Computed properties of CaNi4Ge6 (I-42m)

The starting structure is a calculated one from the Alexandria database (agm002331661).

Method
We optimised the atoms and lattice with plane-wave r2SCAN in our DFT code, keeping the symmetry. We then ran the hybrid HSE06 (our DFT code) on the result. For comparison we relaxed it with PBEsol (our DFT code) and the machine-learned potential MACE-MPA-0.

Computing times, on virtual CPUs of a shared AMD EPYC server
Method | k-points | One run
r2SCAN (our DFT code) | 7×7×7 | 1.7 min on 1 CPU
r2SCAN (VASP) | 7×7×7 | not given
PBEsol (our DFT code) | 7×7×7 | 76 s on 1 CPU
MVS (VASP) | 7×7×7 | not given
r2SCAN+rVV10 (our DFT code) | 7×7×7 | 57 s on 1 CPU
HSE06 (our DFT code) | 7×7×7 | 95 s on 12 CPUs
MACE-MPA-0 | n/a | under 1 s on 1 CPU
One run is the wall time to compute the 11-atom cell from scratch, at fixed geometry with those k-points, plus any analysis of its bands, orbitals and charges, which differs between methods.

The properties listed below are for a state with no moment on Ni. HSE06 tends to make a metal's bands too wide and its moments too large, so a GGA is often nearer to measurement. The density of states is a broadened average over interpolated bands, and can be 20% or more from the value at the Fermi level itself.

Structure
The crystal is tetragonal (I-42m). Its primitive cell in POSCAR format:
CaNi4Ge6
1.0
-3.1364 3.1364 4.3734
3.1364 -3.1364 4.3734
3.1364 3.1364 -4.3734
Ca Ni Ge
1 4 6
Direct
0 0 0
0.566 0.566 0.3249
0.434 0.7589 0
0.2411 0.2411 0.6751
0.7589 0.434 0
0.5 0 0.5
0 0.5 0.5
0.8826 0.8826 0.3916
0.1174 0.509 0
0.491 0.491 0.6084
0.509 0.1174 0

Properties
Property | r2SCAN | HSE06 | PBEsol | MACE-MPA-0
Formation energy (eV/atom) | −0.255 | n/a | −0.351 | −0.321
Volume per atom (Å³) | 15.64 | n/a | 15.43 | 16.07
Bulk modulus (GPa) | n/a | n/a | 115 | 100
Density of states within 0.4 eV of E_F (states/eV per atom) | 0.42 | 0.32 | 0.46 | n/a
Shear modulus (GPa) | n/a | n/a | 44 | 36
Debye temperature from elasticity (K) | n/a | n/a | 338 | 306
Highest phonon at Γ (cm⁻¹) | n/a | n/a | 312 | 268

It has no band gap in r2SCAN, and the states at the Fermi level are mainly Ni d and Ge p. It has none in HSE06 either.

Stability
At 0 K, PBEsol finds no imaginary vibration at the zone centre.